Crystal record: Sr2Mn2SnGe (Imma)

Sr2Mn2SnGe was built from SrMnSn (P4/nmm) by replacing 50% of the Sn by Ge in an ordered pattern.

Our DFT code relaxed the cell in PBEsol, with our DFT code's soft PAW datasets, plane waves to 420 eV, Gaussian smearing of 0.1 eV. A copy was also relaxed with the hybrid HSE06 (our DFT code) and the machine-learned potential PET-OMat-S.

Computing times, on virtual CPUs of a shared AMD EPYC server
Method | k-points | One run
PBEsol (our DFT code) | 5×5×5 | 2.3 min on 1 CPU
TASK (VASP) | 5×5×5 | not given
r2SCAN (our DFT code) | 5×5×5 | 1.9 min on 2 CPUs
HSE06 (our DFT code) | 5×5×5 | 92 s on 16 CPUs
PET-OMat-S | n/a | under 1 s on 1 CPU
PBEsol+DMFT (w2dynamics) | 6×6×6 | not given
One run is the wall time to compute the 12-atom cell from scratch, at fixed geometry with those k-points, plus any analysis of its bands, orbitals and charges, which differs between methods. DMFT's k-points and times are for primitive cells, which can have fewer atoms, and one run covers its bands and all the iterations of its loop.

The formation energy's elemental references include antiferromagnetic fcc Mn. HSE06 tends to make a metal's bands too wide and its moments too large, so a GGA is often nearer to measurement. Bulk Sr2Mn2SnGe was computed with parallel spins. At its relaxed geometry under PBEsol, the lower of two antiparallel starts ends about 195 meV per magnetic atom lower, so the moment, gap and stability given are not the ground state's.

The crystal is orthorhombic (Imma). Its primitive cell in fractional coordinates:
a, b, c = 6.304, 6.417, 8.561 Å; α, β, γ = 112.01°, 111.61°, 90°
Mn 0 0.0332 0
Mn 0.5 0.4668 0
Mn 0 0.4668 0
Mn 0.5 0.0332 0
Sr 0.9105 0.9105 0.3209
Sr 0.4171 0.4171 0.3343
Sr 0.5829 0.0829 0.6657
Sr 0.0895 0.5895 0.6791
Ge 0.1531 0.1531 0.8062
Ge 0.8469 0.3469 0.1938
Sn 0.6608 0.6608 0.8216
Sn 0.3392 0.8392 0.1784

At 0 K, PBEsol finds no imaginary vibration at the zone centre.

Property | PBEsol | HSE06 | PET-OMat-S
Formation energy (eV/atom) | −0.216 | n/a | −0.258
Spin moment per atom (μB) | 1.20 | 1.62 | n/a
Volume per atom (Å³) | 24.55 | n/a | 26.76
Bulk modulus (GPa) | 41 | n/a | 33

It has no band gap in PBEsol. It has none in HSE06 either. Dynamical mean-field theory (PBEsol+DMFT in w2dynamics; U = 6 eV and J = 0.76 eV on Mn d) describes the paramagnet at 600 K. Such results depend on U and J. The paramagnet is a bad metal, in which d electrons of Mn scatter too strongly to form quasiparticles, so it has no mass enhancement. It has unscreened d moments of up to 3.4 μB.